Crystal record: HfMo2SiC4 (P3m1)

HfMo2SiC4 was modelled from TiMo2SiC4 (P3m1; itself made from SiC by substitution) by replacing Ti by Hf.

Structure relaxed by r2SCAN in our DFT code. Relaxed separately: PBEsol (our DFT code).

Computing times, on virtual CPUs of a shared AMD EPYC server
Method | k-points | One run
r2SCAN (our DFT code) | 13×13×4 | 71 s on 1 CPU
PBEsol (our DFT code) | 13×13×4 | 41 s on 1 CPU
r2SCAN+SOC (our DFT code) | 13×13×4 | 3.3 min on 1 CPU
HSE06 (our DFT code) | 11×11×3 | 59 s on 4 CPUs
One run is the wall time to compute the 8-atom cell from scratch, at fixed geometry with those k-points, plus any analysis of its bands, orbitals and charges, which differs between methods.

The formation energy's elemental references include diamond-cubic C. The resistivity is only the part that phonons cause in a perfect, ordered crystal, by the Boltzmann equation with harmonic phonons and no thermal expansion. In tests, half of 74 compounds measured 1.1 to 2 times r2SCAN's value, or 1.2 to 2.1 times PBEsol's, in part from their defects. A quarter measured more, carbides often several times as much, and a few about a third less than was computed. Spin-orbit coupling is left out, and can matter with Hf: in tests with Ta, W, Re, Ir and Pt, leaving it out put the resistivity 4 to 36% low. With a mean free path under about 3 nm a real metal's resistivity begins to saturate. That is left out, and may be why PBEsol puts titanium's and vanadium's about 25% high. The mean over directions is the inverse of the mean conductivity, and is near a polycrystal's value.

Formation energy (eV/atom): r2SCAN gives 0.094, PBEsol gives 0.196
Volume per atom (Å³): r2SCAN gives 12.92, PBEsol gives 12.72
Resistivity from phonons at 300 K (mean over directions), in μΩ cm: PBEsol gives 175.5
Bulk modulus (GPa): PBEsol gives 204

It has no band gap in r2SCAN, and the states at the Fermi level are mainly Mo d. It has none in HSE06 either. MN15-L in the program VASP has no result, as it failed a test of convergence.

At 0 K, PBEsol finds no imaginary vibration in a supercell of 400 atoms. In r2SCAN it is unstable against its elements.

The crystal is trigonal (P3m1). Its primitive cell in fractional coordinates:
a, b, c = 3.375, 3.375, 10.475 Å; α, β, γ = 90°, 90°, 120°
C 0 0 0.7312
C 0.6667 0.3333 0.2345
C 0.3333 0.6667 0.4937
C 0.3333 0.6667 0.0208
Si 0.3333 0.6667 0.6805
Hf 0 0 0.945
Mo 0.6667 0.3333 0.4273
Mo 0.3333 0.6667 0.219